Relaxed structures: WO3

In WO3, one W atom in 8 (site 2 of 2) was replaced by Ti or Bi. All runs used one cell of 32 atoms, in which the atoms and the lattice relaxed.

WO3 (P21/c), relaxed in r2SCAN:
{"group": "P2_1/c", "cell": {"a": 7.481, "b": 7.44, "c": 10.629, "beta": 133.83}, "sites": [["O", "4e", 0.0183, 0.2454, 0.2288], ["O", "4e", 0.2174, 0.0243, 0.4953], ["O", "4e", 0.2271, 0.0323, 0.0055], ["O", "4e", 0.2764, 0.5356, 0.7805], ["O", "4e", 0.2845, 0.5347, 0.2812], ["O", "4e", 0.4997, 0.2451, 0.7826], ["W", "4e", 0.0483, 0.017, 0.7797], ["W", "4e", 0.4863, 0.5118, 0.2178]]}

Ti substituting for W (site 2 of 2) in WO3 (P21/c), 1 in 8, spin-polarized, relaxed in r2SCAN:
32
Lattice="0.0043 -7.4436 0.0035 -7.5874 0.0043 0.0375 -0.0838 0.0037 -7.7122" pbc="T T T"
O -1.634 -7.257 -7.667
O -6.046 -3.679 -7.663
O -3.788 -0.008 -6.064
O -3.913 -3.69 -6.024
W -2.14 -3.746 -6.023
O -1.971 -1.851 -5.969
O -5.667 -5.545 -5.902
Ti -5.715 -7.371 -5.839
O -5.729 -1.858 -5.824
O -2.089 -5.599 -5.585
O -0.131 -3.758 -5.556
W -5.925 -3.668 -5.543
W -1.827 -0.026 -5.495
O -7.633 -7.397 -5.413
O -2.193 -3.532 -3.882
O -5.434 -7.387 -3.843
O -5.581 -3.737 -3.804
O -2.172 -0.219 -3.783
W -1.824 -3.762 -2.172
O -0.045 -3.52 -2.171
W -5.506 -7.405 -2.079
O -1.781 -5.589 -2.128
O -7.607 -0.199 -2.144
O -5.554 -1.832 -1.859
O -5.964 -5.586 -1.844
O -3.777 -7.227 -1.684
O -3.848 -3.905 -1.692
W -5.627 -3.72 -1.675
O -2.122 -1.883 -1.669
W -1.722 -0.08 -1.684
O -1.724 -3.93 -0.027
O -5.981 -0.001 -0.034

Ti substituting for W (site 2 of 2) in WO3 (P21/c), 1 in 8, spin-polarized, relaxed in PBEsol (doubtful):
32
Lattice="-0.0041 -7.5949 -0.0041 -7.5694 -0.0041 0.0601 -0.0605 -0.0042 -7.6917" pbc="T T T"
O -1.946 -7.487 -7.64
O -5.903 -3.763 -7.614
W -2.053 -3.923 -5.951
Ti -5.705 -7.456 -5.919
O -3.866 -3.783 -5.888
O -1.945 -1.935 -5.853
O -3.795 -7.557 -5.776
O -0.087 -7.552 -5.787
O -5.716 -5.598 -5.783
O -5.727 -1.878 -5.735
O -1.967 -5.708 -5.626
O -0.102 -3.77 -5.606
W -1.916 -0.129 -5.566
W -5.842 -3.678 -5.529
O -2.087 -3.688 -3.86
O -5.716 -7.542 -3.82
O -5.588 -3.772 -3.751
O -1.922 -0.149 -3.771
W -1.811 -3.917 -2.12
O -1.882 -5.718 -2.046
O -7.579 -3.748 -2.016
W -5.606 -0.082 -2.038
O -3.778 -7.545 -1.907
O -5.743 -5.686 -1.862
O -5.662 -1.907 -1.904
O -7.581 -0.029 -1.856
O -1.946 -1.926 -1.752
W -5.594 -3.88 -1.689
O -3.786 -3.826 -1.73
W -1.827 -0.127 -1.712
O -5.7 -7.543 -0.045
O -1.772 -3.945 -0.022

Bi substituting for W (site 2 of 2) in WO3 (P21/c), 1 in 8, relaxed in r2SCAN:
32
Lattice="0.0275 -7.6045 0.0233 -7.6484 0.0275 0.0204 -0.1003 0.024 -7.6056" pbc="T T T"
O -1.672 -7.53 -7.541
O -5.447 -5.524 -5.978
O -3.744 -0.31 -5.967
W -5.996 -3.746 -5.854
W -2.133 -3.571 -5.811
Bi -5.74 -7.546 -5.659
O -0.106 -4.067 -5.748
O -3.896 -3.436 -5.694
O -1.687 -1.85 -5.68
O -2.276 -5.62 -5.623
W -1.972 -7.378 -5.47
O -0.13 -7.245 -5.384
O -6.09 -1.956 -5.345
O -5.795 -4.039 -3.797
O -1.955 -3.774 -3.803
O -2.182 -7.58 -3.69
O -5.422 -7.246 -3.639
O -5.629 -1.911 -2.148
O -7.633 -0.041 -2.128
W -5.915 -3.936 -2.017
W -2.082 -3.93 -2.006
O -1.874 -5.717 -1.892
O -3.862 -3.855 -1.885
O -0.045 -3.752 -1.91
W -5.526 -0.136 -1.87
O -1.952 -1.92 -1.834
W -1.709 -0.129 -1.73
O -5.795 -5.677 -1.627
O -3.753 -7.576 -1.538
O -6.068 -0.229 -0.084
O -1.915 -3.795 -0.006
O -5.765 -3.483 -0.024

Bi substituting for W (site 2 of 2) in WO3 (P21/c), 1 in 8, relaxed in PBEsol:
32
Lattice="0.0242 -7.6275 0.0191 -7.637 0.0244 0.0313 -0.0893 0.0199 -7.5971" pbc="T T T"
O -1.677 -7.569 -7.533
O -5.435 -5.542 -5.967
O -3.729 -0.324 -5.968
W -5.964 -3.763 -5.821
W -2.108 -3.59 -5.772
Bi -5.725 -7.572 -5.656
O -0.103 -4.066 -5.735
O -3.888 -3.465 -5.682
O -1.691 -1.854 -5.656
O -2.264 -5.639 -5.634
W -1.964 -7.405 -5.487
O -0.127 -7.269 -5.384
O -6.075 -1.967 -5.348
O -5.778 -4.038 -3.79
O -1.949 -3.801 -3.793
O -2.17 -7.594 -3.689
O -5.411 -7.27 -3.636
O -5.665 -1.922 -2.136
O -7.619 -0.007 -2.108
W -5.88 -3.949 -1.991
W -2.057 -3.941 -1.973
O -1.907 -5.74 -1.871
O -3.854 -3.829 -1.877
O -0.042 -3.808 -1.907
W -5.538 -0.141 -1.869
O -1.909 -1.931 -1.848
W -1.725 -0.129 -1.743
O -5.742 -5.703 -1.636
O -3.773 -0.016 -1.569
O -6.074 -0.223 -0.084
O -1.91 -3.796 0
O -5.758 -3.514 -0.021
